Relaxed structures: Fe6Co5Ni

The outermost plane of Fe on both faces of a (10-10) film of Fe6Co5Ni was replaced by Mo, Ru or Pt. The film has 36 atoms in its cell. They relaxed, at the in-plane lattice that an earlier step gave it.

A (10-10) film of Fe6Co5Ni, about 10 Å thick ({211} on the underlying cubic axes), spin-polarized, relaxed in PBEsol:
36
Lattice="3.9603 0 0 0 9.7147 0 0 0 22.1461" pbc="T T F"
Fe 0 3.951 6.603
Fe 0 8.772 6.576
Co 0 1.538 6.685
Co 0 6.376 6.673
Ni 1.98 0.003 7.521
Fe 1.98 2.438 7.584
Co 1.98 4.825 7.642
Fe 1.98 7.27 7.567
Fe 0 0.789 8.788
Co 0 3.216 8.82
Fe 0 5.648 8.795
Co 0 8.093 8.79
Fe 1.98 4.046 9.929
Co 1.98 6.484 9.915
Fe 1.98 8.905 9.878
Co 1.98 1.603 9.951
Ni 0 0 11.073
Fe 0 2.435 11.088
Co 0 4.857 11.073
Fe 0 7.28 11.058
Co 1.98 3.23 12.232
Fe 1.98 5.668 12.217
Co 1.98 8.111 12.195
Fe 1.98 0.81 12.268
Co 0 6.499 13.326
Co 0 1.621 13.356
Fe 0 4.067 13.351
Fe 0 8.926 13.358
Co 1.98 4.89 14.504
Fe 1.98 2.445 14.58
Fe 1.98 7.277 14.562
Ni 1.98 9.711 14.625
Co 0 3.339 15.473
Fe 0 5.764 15.543
Co 0 8.177 15.461
Fe 0 0.943 15.57

A (10-10) film of Fe6Co5Ni, about 10 Å thick ({211} on the underlying cubic axes), spin-polarized, relaxed in r2SCAN:
36
Lattice="3.9603 0 0 0 9.7147 0 0 0 22.1461" pbc="T T F"
Fe 0 8.756 6.441
Fe 0 3.919 6.507
Co 0 6.39 6.534
Co 0 1.536 6.556
Fe 1.98 2.421 7.497
Fe 1.98 7.243 7.479
Ni 1.98 9.662 7.529
Co 1.98 4.817 7.58
Fe 0 0.814 8.727
Fe 0 5.65 8.732
Co 0 8.1 8.724
Co 0 3.214 8.769
Co 1.98 1.59 9.926
Fe 1.98 4.032 9.905
Co 1.98 6.476 9.892
Fe 1.98 8.885 9.875
Ni 0 0 11.073
Fe 0 2.441 11.09
Co 0 4.857 11.073
Fe 0 7.274 11.056
Fe 1.98 5.683 12.241
Co 1.98 8.125 12.22
Fe 1.98 0.83 12.271
Co 1.98 3.239 12.254
Co 0 1.615 13.422
Fe 0 4.065 13.414
Co 0 6.5 13.377
Fe 0 8.901 13.419
Ni 1.98 0.053 14.617
Co 1.98 4.898 14.566
Fe 1.98 7.294 14.649
Fe 1.98 2.472 14.667
Co 0 3.325 15.612
Fe 0 5.796 15.639
Co 0 8.179 15.59
Fe 0 0.958 15.705

A (10-10) film of Fe6Co5Ni, about 10 Å thick ({211} on the underlying cubic axes), with Mo for the outermost Fe, spin-polarized, relaxed in PBEsol:
36
Lattice="3.9603 0 0 0 9.7147 0 0 0 21.9929" pbc="T T F"
Co 0 5.488 6.444
Mo 0 7.864 6.381
Co 0 0.663 6.466
Mo 0 3.052 6.505
Ni 1.98 9.204 7.282
Co 1.98 4.34 7.41
Fe 1.98 6.775 7.378
Fe 1.98 1.915 7.531
Fe 0 0.761 8.689
Fe 0 5.605 8.67
Co 0 8.065 8.676
Co 0 3.177 8.805
Fe 1.98 8.925 9.733
Fe 1.98 4.047 9.833
Co 1.98 6.468 9.823
Co 1.98 1.602 9.963
Fe 0 7.279 10.931
Ni 0 0 10.996
Co 0 4.857 10.996
Fe 0 2.435 11.062
Co 1.98 8.112 12.03
Co 1.98 3.247 12.17
Fe 1.98 5.667 12.16
Fe 1.98 0.79 12.26
Co 0 6.537 13.188
Co 0 1.65 13.317
Fe 0 4.11 13.323
Fe 0 8.954 13.304
Fe 1.98 7.8 14.462
Fe 1.98 2.94 14.615
Co 1.98 5.374 14.582
Ni 1.98 0.511 14.711
Co 0 4.227 15.549
Mo 0 6.663 15.488
Co 0 9.051 15.527
Mo 0 1.85 15.612

A (10-10) film of Fe6Co5Ni, about 10 Å thick ({211} on the underlying cubic axes), with Ru for the outermost Fe, spin-polarized, relaxed in PBEsol:
36
Lattice="3.9603 0 0 0 9.7147 0 0 0 21.9929" pbc="T T F"
Ru 0 8.099 6.266
Co 0 5.679 6.397
Co 0 0.866 6.456
Ru 0 3.283 6.566
Fe 1.98 6.94 7.34
Ni 1.98 9.374 7.262
Fe 1.98 2.061 7.632
Co 1.98 4.515 7.566
Fe 0 5.593 8.633
Co 0 8.074 8.613
Fe 0 0.789 8.691
Co 0 3.167 8.914
Co 1.98 6.449 9.748
Fe 1.98 8.937 9.669
Fe 1.98 4.017 9.899
Co 1.98 1.596 10.035
Fe 0 7.293 10.852
Ni 0 0 10.996
Co 0 4.857 10.996
Fe 0 2.422 11.141
Co 1.98 8.119 11.958
Fe 1.98 5.698 12.094
Co 1.98 3.265 12.245
Fe 1.98 0.778 12.324
Co 0 6.548 13.079
Fe 0 8.926 13.302
Co 0 1.64 13.38
Fe 0 4.122 13.359
Co 1.98 5.2 14.427
Fe 1.98 7.654 14.361
Ni 1.98 0.341 14.731
Fe 1.98 2.775 14.653
Ru 0 6.431 15.427
Co 0 8.849 15.536
Co 0 4.036 15.596
Ru 0 1.616 15.727

A (10-10) film of Fe6Co5Ni, about 10 Å thick ({211} on the underlying cubic axes), with Ru for the outermost Fe, spin-polarized, relaxed in r2SCAN (doubtful: this method may have relaxed the cell to another structure than the given one):
36
Lattice="3.9603 0 0 0 9.7147 0 0 0 21.9929" pbc="T T F"
Ru 0 3.927 6.316
Ru 0 8.769 6.26
Co 0 1.491 6.449
Co 0 6.365 6.427
Fe 1.98 2.404 7.423
Fe 1.98 7.23 7.407
Co 1.98 4.814 7.51
Ni 1.98 9.663 7.486
Fe 0 0.818 8.641
Fe 0 5.654 8.649
Co 0 8.096 8.649
Co 0 3.213 8.688
Co 1.98 1.589 9.846
Fe 1.98 4.031 9.83
Co 1.98 6.474 9.816
Fe 1.98 8.881 9.805
Ni 0 0 10.996
Fe 0 2.441 11.011
Co 0 4.857 10.996
Fe 0 7.274 10.982
Co 1.98 8.126 12.147
Fe 1.98 0.834 12.188
Co 1.98 3.241 12.176
Fe 1.98 5.683 12.163
Co 0 1.619 13.344
Fe 0 4.061 13.344
Co 0 6.502 13.305
Fe 0 8.897 13.352
Ni 1.98 0.052 14.507
Co 1.98 4.901 14.483
Fe 1.98 2.485 14.586
Fe 1.98 7.311 14.57
Co 0 8.224 15.544
Co 0 3.35 15.566
Ru 0 0.946 15.733
Ru 0 5.787 15.677

A (10-10) film of Fe6Co5Ni, about 10 Å thick ({211} on the underlying cubic axes), with Pt for the outermost Fe, spin-polarized, relaxed in PBEsol:
36
Lattice="3.9603 0 0 0 9.7147 0 0 0 21.9929" pbc="T T F"
Pt 0 8.465 6.349
Pt 0 3.608 6.373
Co 0 1.183 6.463
Co 0 6.034 6.481
Fe 1.98 7.206 7.428
Fe 1.98 2.36 7.461
Co 1.98 4.808 7.579
Ni 1.98 9.657 7.555
Fe 0 0.837 8.68
Fe 0 5.68 8.698
Co 0 3.242 8.803
Co 0 8.127 8.78
Fe 1.98 4.053 9.849
Co 1.98 6.483 9.832
Fe 1.98 8.897 9.839
Co 1.98 1.608 9.851
Ni 0 0 10.996
Fe 0 2.437 11.007
Co 0 4.857 10.996
Fe 0 7.278 10.986
Fe 1.98 5.661 12.144
Co 1.98 8.107 12.142
Fe 1.98 0.817 12.154
Co 1.98 3.232 12.161
Co 0 1.588 13.213
Co 0 6.473 13.19
Fe 0 4.035 13.295
Fe 0 8.878 13.313
Ni 1.98 0.058 14.438
Co 1.98 4.907 14.413
Fe 1.98 7.355 14.532
Fe 1.98 2.509 14.565
Co 0 3.681 15.512
Co 0 8.532 15.53
Pt 0 1.25 15.644
Pt 0 6.107 15.62

A (10-10) film of Fe6Co5Ni, about 10 Å thick ({211} on the underlying cubic axes), with Pt for the outermost Fe, spin-polarized, relaxed in r2SCAN:
36
Lattice="3.9603 0 0 0 9.7147 0 0 0 21.9929" pbc="T T F"
Co 0 1.343 6.307
Pt 0 3.773 6.301
Pt 0 8.636 6.282
Co 0 6.199 6.38
Fe 1.98 2.435 7.398
Fe 1.98 7.272 7.397
Ni 1.98 0.016 7.53
Co 1.98 4.88 7.534
Fe 0 0.807 8.591
Fe 0 5.655 8.644
Co 0 3.196 8.733
Co 0 8.074 8.723
Co 1.98 1.584 9.823
Fe 1.98 4.042 9.819
Co 1.98 6.472 9.831
Fe 1.98 8.874 9.817
Ni 0 0 10.996
Fe 0 2.444 10.995
Co 0 4.857 10.996
Fe 0 7.271 10.998
Fe 1.98 0.84 12.176
Co 1.98 3.242 12.162
Fe 1.98 5.673 12.174
Co 1.98 8.131 12.17
Co 0 1.641 13.27
Fe 0 4.06 13.349
Co 0 6.519 13.26
Fe 0 8.908 13.402
Co 1.98 4.835 14.459
Ni 1.98 9.699 14.463
Fe 1.98 2.442 14.596
Fe 1.98 7.279 14.595
Co 0 3.516 15.613
Pt 0 1.079 15.711
Pt 0 5.941 15.692
Co 0 8.372 15.685
